Orthorhombic Ta2NiSi2 from first principles

Ta2NiSi2 was built from Nb2NiSi2 (Immm) by replacing Nb by Ta.

How was it computed?
The geometry is from r2SCAN (our DFT code, 500 eV cutoff) under symmetry constraints. Values from the hybrid HSE06 (our DFT code) and PBEsol (our DFT code) follow a separate relaxation.

Computing times, on virtual CPUs of a shared AMD EPYC server
Method | k-points | One run
r2SCAN (our DFT code) | 13×13×13 | 1.7 min on 1 CPU
PBEsol (our DFT code) | 13×13×13 | 66 s on 1 CPU
r2SCAN+rVV10 (our DFT code) | 13×13×13 | 86 s on 1 CPU
HSE06 (our DFT code) | 11×11×11 | 2.3 min on 8 CPUs
RPA@r2SCAN (VASP) | n/a | not given
PBEsol+DMFT (w2dynamics) | 12×12×12 | not given
One run is the wall time to compute the 5-atom cell from scratch, at fixed geometry with those k-points, plus any analysis of its bands, orbitals and charges, which differs between methods. The RPA's time for a cell covers about twenty starts of its program, on the primitive cell and several k-meshes, which count as one run. DMFT's k-points and times are for primitive cells, which can have fewer atoms, and one run covers its bands and all the iterations of its loop.

The properties listed below are for a state with no moment on Ni. HSE06 tends to make a metal's bands too wide and its moments too large, so a GGA is often nearer to measurement. The density of states is a broadened average over interpolated bands, and can be 20% or more from the value at the Fermi level itself.

Where are the atoms?
Orthorhombic, Immm (No. 71), with a = 3.619 Å, b = 5.015 Å, c = 7.672 Å
Si 4g (0, 0.264, 0)
Ni 2b (1/2, 0, 0)
Ta 4i (0, 0, 0.299)

What is known of its stability?
At 0 K, r2SCAN finds no imaginary vibration at the zone centre. The RPA's numerical error is about 5 meV per atom in a crystal with a clear gap and 15 in one without, or at times three times that, so it doesn't resolve smaller differences. Its formation energies count from magnetic elements whose own energies can be 0.1 to 0.2 eV per atom off. In RPA@r2SCAN (VASP), at the r2SCAN geometry, this crystal's formation energy from the elements is −0.608 eV/atom.

What does the calculation predict?
Property | r2SCAN | HSE06 | PBEsol
Formation energy (eV/atom) | −0.694 | −0.755 | −0.725
Volume per atom (Å³) | 13.93 | 13.91 | 13.83
Bulk modulus (GPa) | n/a | n/a | 231
Density of states at E_F (states/eV per atom) | 0.22 | 0.16 | 0.25
Shear modulus (GPa) | n/a | n/a | 139
Debye temperature from elasticity (K) | n/a | n/a | 480

It has no band gap in r2SCAN, and the states at the Fermi level are mainly Ta d. It has none in HSE06 either. The machine-learned potential SevenNet-0 disagrees on the shear modulus, giving 62 GPa. Dynamical mean-field theory (PBEsol+DMFT in w2dynamics; U = 8.5 eV and J = 0.93 eV on Ni d) describes the paramagnet at 600 K. Such results depend on U and J. The paramagnet is a Fermi liquid. It has a mass enhancement of 1.0 and no large unscreened d moment.